Relaxed structures: Sc2O3

A uniaxial stress strained Sc2O3 along [11-20]. Positive strain is tensile. The atoms and the rest of the lattice relaxed, so that the only stress is the imposed one.

Sc2O3 (R3m), relaxed in PBEsol (GPAW):
{"group": "R3m", "cell": {"a": 3.386, "c": 18.229}, "sites": [["O", "3a", 0, 0, 0.1912], ["O", "3a", 0, 0, 0.4202], ["O", "3a", 0, 0, 0.9639], ["Sc", "3a", 0, 0, 0.3085], ["Sc", "3a", 0, 0, 0.8132]]}

Sc2O3 (R3m), -2.4% uniaxial strain along [11-20], relaxed in PBEsol (GPAW):
{"group": "Cm", "cell": {"a": 5.955, "b": 3.305, "c": 6.415, "beta": 108.01}, "sites": [["O", "2a", 0.0297, 0, 0.1078], ["O", "2a", 0.0864, 0.5, 0.7403], ["O", "2a", 0.3117, 0.5, 0.4257], ["Sc", "2a", 0.1847, 0, 0.5609], ["Sc", "2a", 0.1905, 0.5, 0.0743]]}

Sc2O3 (R3m), -1.2% uniaxial strain along [11-20], relaxed in PBEsol (GPAW):
{"group": "Cm", "cell": {"a": 5.908, "b": 3.346, "c": 6.401, "beta": 107.94}, "sites": [["O", "2a", 0.0327, 0, 0.1078], ["O", "2a", 0.0829, 0.5, 0.7398], ["O", "2a", 0.3103, 0.5, 0.426], ["Sc", "2a", 0.1862, 0, 0.561], ["Sc", "2a", 0.1909, 0.5, 0.0745]]}

Sc2O3 (R3m), +1.2% uniaxial strain along [11-20], relaxed in PBEsol (GPAW):
{"group": "Cm", "cell": {"a": 5.824, "b": 3.427, "c": 6.363, "beta": 107.71}, "sites": [["O", "2a", 0.0399, 0, 0.1091], ["O", "2a", 0.0766, 0.5, 0.7391], ["O", "2a", 0.3071, 0.5, 0.4267], ["Sc", "2a", 0.187, 0, 0.5595], ["Sc", "2a", 0.1924, 0.5, 0.0747]]}

Sc2O3 (R3m), +2.4% uniaxial strain along [11-20], relaxed in PBEsol (GPAW):
{"group": "Cm", "cell": {"a": 5.784, "b": 3.468, "c": 6.34, "beta": 107.54}, "sites": [["O", "2a", 0.044, 0, 0.1102], ["O", "2a", 0.0734, 0.5, 0.7389], ["O", "2a", 0.3053, 0.5, 0.427], ["Sc", "2a", 0.1867, 0, 0.5582], ["Sc", "2a", 0.1935, 0.5, 0.0747]]}

Sc2O3 (R3m), +2.4% uniaxial strain along [11-20], other dimensions held, relaxed in PBEsol (GPAW):
{"group": "Cm", "cell": {"a": 5.865, "b": 3.468, "c": 6.383, "beta": 107.84}, "sites": [["O", "2a", 0.0404, 0, 0.109], ["O", "2a", 0.0754, 0.5, 0.739], ["O", "2a", 0.3071, 0.5, 0.4274], ["Sc", "2a", 0.1876, 0, 0.5586], ["Sc", "2a", 0.1925, 0.5, 0.075]]}
